Relaxed structures: SiP2

In SiP2, one P atom in 16 was replaced by B or C. All runs used one cell of 24 atoms, in which the atoms and the lattice relaxed.

SiP2 (Pa-3), relaxed in LDA (SIESTA):
{"group": "Pa-3", "cell": {"a": 5.684}, "sites": [["P", "8c", 0.1101, 0.6101, 0.8899], ["Si", "4a", 0, 0, 0]]}

B substituting for P in SiP2 (Pa-3), 1 in 16, relaxed in PBEsol (VASP):
{"group": "R3", "cell": {"a": 7.978, "c": 19.711}, "sites": [["B", "3a", 0, 0, 0.6984], ["P", "3a", 0, 0, 0.1993], ["P", "3a", 0, 0, 0.3081], ["P", "3a", 0, 0, 0.796], ["P", "9b", 0.0188, 0.7598, 0.0651], ["P", "9b", 0.0201, 0.76, 0.5645], ["P", "9b", 0.0926, 0.4055, 0.601], ["P", "9b", 0.0931, 0.4057, 0.1005], ["Si", "3a", 0, 0, 0.4989], ["Si", "3a", 0, 0, 0.9993], ["Si", "9b", 0.0019, 0.5002, 0.4997], ["Si", "9b", 0.1829, 0.3691, 0.3358]]}

B substituting for P in SiP2 (Pa-3), 1 in 16, relaxed in LDA (SIESTA):
{"group": "R3", "cell": {"a": 7.966, "c": 19.689}, "sites": [["B", "3a", 0, 0, 0.6982], ["P", "3a", 0, 0, 0.1989], ["P", "3a", 0, 0, 0.3083], ["P", "3a", 0, 0, 0.7962], ["P", "9b", 0.0181, 0.7594, 0.065], ["P", "9b", 0.0195, 0.7597, 0.5645], ["P", "9b", 0.0924, 0.4059, 0.6011], ["P", "9b", 0.0928, 0.406, 0.1007], ["Si", "3a", 0, 0, 0.4989], ["Si", "3a", 0, 0, 0.9993], ["Si", "9b", 0.002, 0.5003, 0.4997], ["Si", "9b", 0.1824, 0.3681, 0.3357]]}

C substituting for P in SiP2 (Pa-3), 1 in 16, relaxed in PBEsol (VASP):
{"group": "R3", "cell": {"a": 7.95, "c": 19.57}, "sites": [["C", "3a", 0, 0, 0.6997], ["P", "3a", 0, 0, 0.2003], ["P", "3a", 0, 0, 0.3093], ["P", "3a", 0, 0, 0.7941], ["P", "9b", 0.0176, 0.7599, 0.0643], ["P", "9b", 0.0186, 0.7604, 0.5645], ["P", "9b", 0.0913, 0.4032, 0.6014], ["P", "9b", 0.0924, 0.4062, 0.0993], ["Si", "3a", 0, 0, 0.4982], ["Si", "3a", 0, 0, 0.9984], ["Si", "9b", 0.1661, 0.3369, 0.8332], ["Si", "9b", 0.1898, 0.3803, 0.3372]]}

C substituting for P in SiP2 (Pa-3), 1 in 16, relaxed in LDA (SIESTA):
{"group": "R3", "cell": {"a": 7.938, "c": 19.542}, "sites": [["C", "3a", 0, 0, 0.6994], ["P", "3a", 0, 0, 0.2], ["P", "3a", 0, 0, 0.3096], ["P", "3a", 0, 0, 0.7944], ["P", "9b", 0.0169, 0.7597, 0.0642], ["P", "9b", 0.0182, 0.7601, 0.5644], ["P", "9b", 0.0911, 0.4036, 0.6015], ["P", "9b", 0.0921, 0.4065, 0.0994], ["Si", "3a", 0, 0, 0.4983], ["Si", "3a", 0, 0, 0.9984], ["Si", "9b", 0.1661, 0.337, 0.8332], ["Si", "9b", 0.1899, 0.3803, 0.3372]]}
